Relaxed structures: BaSrPdAg

In BaSrPdAg, every Ba atom was replaced by K or La. Each began in the structure of BaSrPdAg, and the atoms and the lattice relaxed within its symmetry.

BaSrPdAg (Amm2), relaxed in PBEsol (our DFT code):
{"group": "Amm2", "cell": {"a": 4.731, "b": 4.336, "c": 11.59}, "sites": [["Ag", "2b", 0.5, 0, 0.5782], ["Ba", "2a", 0, 0, 0.0001], ["Pd", "2a", 0, 0, 0.7135], ["Sr", "2b", 0.5, 0, 0.2797]]}

BaSrPdAg (Amm2), relaxed in OFR2 (VASP):
{"group": "Amm2", "cell": {"a": 4.733, "b": 4.378, "c": 11.667}, "sites": [["Ag", "2b", 0.5, 0, 0.5784], ["Ba", "2a", 0, 0, 0.0006], ["Pd", "2a", 0, 0, 0.713], ["Sr", "2b", 0.5, 0, 0.2795]]}

KSrPdAg (Amm2), relaxed in PBEsol (our DFT code):
{"group": "Amm2", "cell": {"a": 4.431, "b": 4.363, "c": 12.036}, "sites": [["Ag", "2b", 0.5, 0, 0.583], ["K", "2a", 0, 0, 0.9955], ["Pd", "2a", 0, 0, 0.7135], ["Sr", "2b", 0.5, 0, 0.2795]]}

KSrPdAg (Amm2), relaxed in OFR2 (VASP):
{"group": "Amm2", "cell": {"a": 4.449, "b": 4.388, "c": 12.035}, "sites": [["Ag", "2b", 0.5, 0, 0.5825], ["K", "2a", 0, 0, 0.9962], ["Pd", "2a", 0, 0, 0.7127], ["Sr", "2b", 0.5, 0, 0.2802]]}

LaSrPdAg (Amm2), relaxed in PBEsol (our DFT code):
{"group": "Amm2", "cell": {"a": 4.887, "b": 4.008, "c": 11.017}, "sites": [["Ag", "2b", 0.5, 0, 0.5676], ["La", "2a", 0, 0, 0.0109], ["Pd", "2a", 0, 0, 0.7089], ["Sr", "2b", 0.5, 0, 0.2841]]}
